Relaxed structures: CuCl

Sheets with different numbers of (001) layers were taken from layered CuCl, stacked as in the bulk. Each sheet stands free in vacuum, and its atoms and in-plane lattice relaxed.

A sheet of CuCl (P42/ncm), 1 layer, relaxed in PBE+D3(BJ) (GPAW):
4
Lattice="3.8196 0.0512 0 0.0512 3.8196 0 0 0 16.3486" pbc="T T F"
Cl 0.026 1.91 6.462
Cu 0.968 0.968 8.174
Cu 2.903 2.903 8.174
Cl 1.91 0.026 9.887

A sheet of CuCl (P42/ncm), 2 layers, relaxed in PBE+D3(BJ) (GPAW):
8
Lattice="3.8345 0 0 0 3.8345 0 0 0 21.9959" pbc="T T F"
Cl 0 1.917 6.417
Cu 0.954 0.964 8.117
Cu 2.881 2.871 8.117
Cl 1.917 0 9.8
Cl 0 1.917 12.196
Cu 2.871 0.954 13.879
Cu 0.964 2.881 13.879
Cl 1.917 0 15.579

A sheet of CuCl (P42/ncm), 3 layers, relaxed in PBE+D3(BJ) (GPAW):
12
Lattice="3.8389 0.0161 0 0.0161 3.8389 0 0 0 27.6432" pbc="T T F"
Cl 0.008 1.919 6.369
Cu 0.959 0.969 8.071
Cu 2.896 2.886 8.071
Cl 1.919 0.008 9.756
Cl 0.008 1.919 12.14
Cu 2.883 0.972 13.822
Cu 0.972 2.883 13.822
Cl 1.919 0.008 15.503
Cl 0.008 1.919 17.887
Cu 0.969 0.959 19.572
Cu 2.886 2.896 19.572
Cl 1.919 0.008 21.274

A sheet of CuCl (P42/ncm), 4 layers, relaxed in PBE+D3(BJ) (GPAW):
16
Lattice="3.8433 0 0 0 3.8433 0 0 0 33.2906" pbc="T T F"
Cl 0 1.922 6.344
Cu 0.956 0.966 8.04
Cu 2.888 2.877 8.04
Cl 1.922 0 9.72
Cl 0 1.922 12.096
Cu 2.883 0.961 13.78
Cu 0.961 2.882 13.78
Cl 1.922 0 15.464
Cl 0 1.922 17.827
Cu 0.961 0.961 19.51
Cu 2.882 2.883 19.51
Cl 1.922 0 21.195
Cl 0 1.922 23.571
Cu 2.877 0.956 25.25
Cu 0.966 2.888 25.25
Cl 1.922 0 26.947
